Crystal record: Rh5Ag (Cmmm)

This crystal was built from Rh5Pt (Cmmm) by replacing Pt by Ag.

The geometry is from r2SCAN (500 eV cutoff) under symmetry constraints. Values from the hybrid HSE06, PBEsol and the machine-learned potential SevenNet-0 follow a separate relaxation.

Computing times, on virtual CPUs of a shared AMD EPYC server
Method | k-points | One run
r2SCAN | 11×11×11 | 87 s on 1 CPU
PBEsol | 11×11×11 | 57 s on 1 CPU
r2SCAN+rVV10 | 11×11×11 | 50 s on 1 CPU
HSE06 | 9×9×9 | 71 s on 8 CPUs
HSEsol | 9×9×9 | 48 s on 8 CPUs
SevenNet-0 | n/a | under 1 s on 1 CPU
PBEsol+DMFT (w2dynamics) | 10×10×10 | not given
One run is the wall time to compute the 6-atom cell from scratch, at fixed geometry with those k-points, plus any analysis of its bands, orbitals and charges, which differs between methods. DMFT's k-points and times are for primitive cells, which can have fewer atoms, and one run covers its bands and all the iterations of its loop.

HSE06 tends to make a metal's bands too wide and its moments too large, so a GGA is often nearer to measurement. The density of states is a broadened average over interpolated bands, and can be 20% or more from the value at the Fermi level itself.

The crystal is orthorhombic (Cmmm). Its primitive cell in fractional coordinates:
a, b, c = 6.106, 6.106, 3.838 Å; α, β, γ = 90°, 90°, 143.25°
Rh 0 0 0
Rh 0.6702 0.3298 0
Rh 0.3298 0.6702 0
Rh 0.8275 0.1725 0.5
Rh 0.1725 0.8275 0.5
Ag 0.5 0.5 0.5

Property | r2SCAN | HSE06 | PBEsol | SevenNet-0
Formation energy (eV/atom) | 0.190 | 0.215 | 0.189 | 0.166
Volume per atom (Å³) | 14.27 | 14.11 | 14.01 | 14.65
Bulk modulus (GPa) | 236 | n/a | 251 | 234
Density of states at E_F (states/eV per atom) | 1.67 | 1.03 | 1.71 | n/a
Shear modulus (GPa) | 106 | n/a | 116 | 56
Debye temperature from elasticity (K) | 406 | n/a | 424 | 299
Highest phonon at Γ (cm⁻¹) | n/a | n/a | 236 | 196

It has no band gap in r2SCAN, and the states at the Fermi level are mainly Rh d. It has none in HSE06 or HSEsol either. Dynamical mean-field theory (PBEsol+DMFT in w2dynamics; U = 4.5 eV and J = 0.67 eV on Rh d) describes the paramagnet at 600 K. Such results depend on U and J. The paramagnet is a Fermi liquid. It has a mass enhancement of 1.3 and no large unscreened d moment.

At 0 K, PBEsol finds no imaginary vibration at the zone centre, though HSE06 finds it unstable, with imaginary vibration at the zone centre (down to 89i cm⁻¹). In r2SCAN it is unstable against its elements.